LaCr7O12 (C2/m)

The starting structure is that of LaMn7O12 (C2/m), with Mn replaced by Cr.

VASP relaxed the atoms and the lattice in PBE+U, with PBE PAW potentials (O, Cr_pv, La), a 520 eV cutoff, Gaussian smearing of 0.05 eV, U = 3.7 eV on Cr d and 4×4×4 k-points along the computed cell's own vectors. r2SCAN was run once at that geometry, with no U, from the same starting spins. Its potential for Cr has the 3p shell in the core. The spins are collinear and spin–orbit coupling is left out, so no moment has an orbital part. An atom's moment is the part within a sphere round it, so the atoms' moments needn't add up to the cell's. In a test, such moments on V to Ni lay typically 0.2 to 0.4 μB from measured ordered moments. In a test, a search of spin orders like the one below ended with antiparallel spins for three in four known antiferromagnets, and with parallel ones for seven in eight ferromagnets.

Computing times, on virtual CPUs of a shared server
Method | k-points | Work | Runs | Total CPU time
PBE+U (VASP) | 4×4×4 | 1 cell of 20 atoms, relaxed | 7 | 6.1 h
r2SCAN (VASP) | 4×4×4 | 1 cell of 20 atoms, fixed geometry | 1 | 1.7 h
A total includes any relaxation, mostly from another method's geometry, and further runs for band edges, spin states, other properties or references, whose cells and meshes can differ.

A machine-learned potential finds that the relaxed structure, once disturbed, distorts and gains about 16 meV per atom or more. The PBE+U formation energy is against the pure elements, each relaxed by the same method but with no U on Cr. It includes the fitted corrections of Wang et al. (2021) that the Materials Project uses: −0.687 eV for each O and −1.999 eV for each Cr. In a test on known compounds, such values lay typically 0.05 eV per atom from measured enthalpies, and over 0.18 in one case of ten. It doesn't show whether the crystal is stable against other compounds.

The crystal is monoclinic (C2/m). Its 20-atom cell in POSCAR format:
LaCr7O12
1.0
5.3749 -3.7632 -0.0093
5.3749 3.7632 -0.0093
-5.3842 0 5.2796
O Cr La
12 7 1
Direct
0.8318 0.8318 0.1286
0.1682 0.1682 0.8714
0.8058 0.8058 0.4822
0.1942 0.1942 0.5178
0.3056 0.6896 0.1773
0.3104 0.6944 0.8227
0.6944 0.3104 0.8227
0.6896 0.3056 0.1773
0.8714 0.5129 0.6906
0.4871 0.1286 0.3094
0.1286 0.4871 0.3094
0.5129 0.8714 0.6906
0.5 0.5 0
0.5 0.5 0.5
0 0 0.5
0 0.5 0
0.5 0 0
0 0.5 0.5
0.5 0 0.5
0 0 0

Spin moments in μB, in the same order of atoms:
PBE+U: −0.03 −0.03 −0.07 −0.07 −0.04 −0.04 −0.04 −0.04 −0.05 −0.05 −0.05 −0.05 3.06 3.06 3.06 2.92 2.92 2.92 2.92 0.02
r2SCAN: 0.00 0.00 −0.05 −0.05 −0.02 −0.02 −0.02 −0.02 −0.02 −0.02 −0.02 −0.02 3.06 3.10 3.11 2.83 2.83 2.84 2.84 0.03

Net spin moment of the 20-atom cell: PBE+U gives 21.00 μB, r2SCAN gives 21.00 μB
Formation energy: PBE+U gives −2.421 eV/atom
Volume: PBE+U gives 10.66 Å³ per atom

In PBE+U the state given has parallel spins, and a gap at the computed k-points. Its spins started with sizes of 4 μB on Cr. The crystal was first relaxed from a start with parallel spins, and two other patterns of signs were then tried at that geometry. The first state is the one given. The nearest other had antiparallel spins that don't cancel, with a net moment of 3.00 μB for this cell, and lay 19 meV per atom of Cr above it. An order that wasn't tried may lie lower. The relaxation kept the symmetry of the atoms and their starting spins. Any distortions of under 0.02 Å were then averaged out.